Relaxed structures: Co2FeAl

Films of Co2FeAl with (110) faces were cut to different thicknesses. Each has the bulk's composition, and bare surfaces. The in-plane lattice was held at the bulk's, and all atoms relaxed.

The (110) surface of Co2FeAl (Fm-3m), 4.0 Å film, spin-polarized, relaxed in PBEsol (GPAW):
8
Lattice="3.9897 0 0 0 5.6422 0 0 0 14.9882" pbc="T T F"
Al 1.995 2.821 6.32
Fe 1.995 0 6.572
Co 0 1.375 6.607
Co 0 4.267 6.607
Co 1.995 1.446 8.382
Fe 0 2.821 8.417
Co 1.995 4.196 8.382
Al 0 0 8.668

The (110) surface of Co2FeAl (Fm-3m), 6.0 Å film, spin-polarized, relaxed in PBEsol (GPAW):
12
Lattice="3.9897 0 0 0 5.6422 0 0 0 16.9764" pbc="T T F"
Al 1.995 2.821 6.363
Fe 1.995 0 6.557
Co 0 1.407 6.565
Co 0 4.235 6.565
Al 0 0 8.488
Co 1.995 1.438 8.488
Fe 0 2.821 8.488
Co 1.995 4.204 8.488
Fe 1.995 0 10.419
Co 0 1.407 10.411
Co 0 4.235 10.411
Al 1.995 2.821 10.613

The (110) surface of Co2FeAl (Fm-3m), 8.0 Å film, spin-polarized, relaxed in PBEsol (GPAW):
16
Lattice="3.9897 0 0 0 5.6422 0 0 0 18.9645" pbc="T T F"
Al 1.995 2.821 6.361
Fe 1.995 0 6.533
Co 0 1.404 6.583
Co 0 4.238 6.583
Al 0 0 8.528
Co 1.995 1.415 8.457
Fe 0 2.821 8.473
Co 1.995 4.227 8.457
Al 1.995 2.821 10.436
Fe 1.995 0 10.491
Co 0 1.406 10.508
Co 0 4.236 10.508
Co 1.995 1.417 12.381
Fe 0 2.821 12.431
Co 1.995 4.226 12.381
Al 0 0 12.604
